Tetragonal La3AgN3 from first principles

La3AgN3 was derived from La3CuN3 (P4/mmm) by replacing Cu by Ag.

r2SCAN: meta-GGA DFT (our DFT code), gave the structure
HSE06: hybrid DFT (our DFT code), relaxed for itself
PBEsol: plane-wave DFT (our DFT code), relaxed for itself
MACE-MPA-0: machine-learned potential, relaxed for itself

Computing times, on virtual CPUs of a shared AMD EPYC server
Method | k-points | One run
r2SCAN (our DFT code) | 11×11×5 | 54 s on 1 CPU
PBEsol (our DFT code) | 11×11×5 | 31 s on 1 CPU
rSCAN (VASP) | 11×11×5 | not given
HSE06 (our DFT code) | 9×9×4 | 60 s on 4 CPUs
MACE-MPA-0 | n/a | under 1 s on 1 CPU
One run is the wall time to compute the 7-atom cell from scratch, at fixed geometry with those k-points, plus any analysis of its bands, orbitals and charges, which differs between methods.

HSE06 tends to make a metal's bands too wide and its moments too large, so a GGA is often nearer to measurement. The density of states is a broadened average over interpolated bands, and can be 20% or more from the value at the Fermi level itself.

The crystal is tetragonal, P4/mmm (No. 123), with a = 3.763 Å, c = 9.194 Å. Its sites are N 1c (1/2, 1/2, 0), 2g (0, 0, 0.270); Ag 1b (0, 0, 1/2); La 1a (0, 0, 0), 2h (1/2, 1/2, 0.277).

Property | r2SCAN | HSE06 | PBEsol | MACE-MPA-0
Formation energy (eV/atom) | −1.215 | −1.071 | −1.125 | −1.106
Volume per atom (Å³) | 18.60 | 18.47 | 18.02 | 18.82
Bulk modulus (GPa) | 116 | 117 | 121 | 95
Density of states at E_F (states/eV per atom) | 0.30 | 0.27 | 0.31 | n/a
Shear modulus (GPa) | 61 | 65 | 63 | 47
Debye temperature from elasticity (K) | 363 | 374 | 368 | 322
Highest phonon at Γ (cm⁻¹) | n/a | 538 | 547 | 423

It has no band gap in r2SCAN. It has none in HSE06 either.

At 0 K, PBEsol finds no imaginary vibration at the zone centre.